Computed properties of TaAgCuAl (P4mm)

This crystal was derived from TiAgCuAl (P4mm; itself made from TiCu by substitution) by replacing Ti by Ta.

PBEsol: plane-wave DFT, gave the structure
SevenNet-0: machine-learned potential, relaxed for itself

Computing times, on virtual CPUs of a shared Intel Xeon (Granite Rapids) server
Method | k-points | One run
PBEsol | 12×12×5 | 41 s on 1 CPU
r2SCAN | 12×12×5 | 30 s on 1 CPU
SevenNet-0 | n/a | under 1 s on 1 CPU
One run is the wall time to compute the 4-atom cell from scratch, at fixed geometry with those k-points, plus any analysis of its bands, orbitals and charges, which differs between methods.

The plasma energy is the unscreened one, from the bands' slopes on the Fermi surface, which was sampled on a fine grid of its own, and not on the k-mesh. It is not the plasmon's energy, which is shifted by transitions between bands. Among metals that have been measured, Drude fits to optical data mostly come within 10% of such values for simple and noble metals. They are up to about 40% lower for transition metals and their compounds, and lower still for strongly correlated ones. The mean over directions is a root mean square. Spin-orbit coupling can matter with Ta: in tests on metals with 5d elements, it lowered the plasma energy by 5% typically and 17% at most. The resistivity is only the part that phonons cause in a perfect, ordered crystal, by the Boltzmann equation with harmonic phonons and no thermal expansion. In tests, half of 39 compounds measured 1.2 to 2 times PBEsol's, in part from their defects. A third measured more, carbides often several times as much, and a few somewhat less. Spin-orbit coupling is left out, and can matter with Ta: in tests with Ta, W, Re, Ir and Pt, leaving it out put the resistivity 4 to 36% low. The mean over directions is the inverse of the mean conductivity, and is near a polycrystal's value.

Method | Formation energy (eV/atom) | Volume per atom (Å³) | Resistivity from phonons at 300 K (mean over directions), in μΩ cm | Drude plasma energy (mean over directions), in eV
PBEsol | −0.075 | 14.94 | 10.6 | 4.82
SevenNet-0 | −0.083 | 14.92 | n/a | n/a

It has no band gap in PBEsol. The force field EAM has no result, as it relaxes the crystal to another structure.

At 0 K, PBEsol finds no imaginary vibration in a supercell of 72 atoms.

Tetragonal, P4mm (No. 99), with a = 2.849 Å, c = 7.365 Å
Al 1b (1/2, 1/2, 0.653)
Ta 1a (0, 0, 0.389)
Cu 1a (0, 0, 0.857)
Ag 1b (1/2, 1/2, 0.101)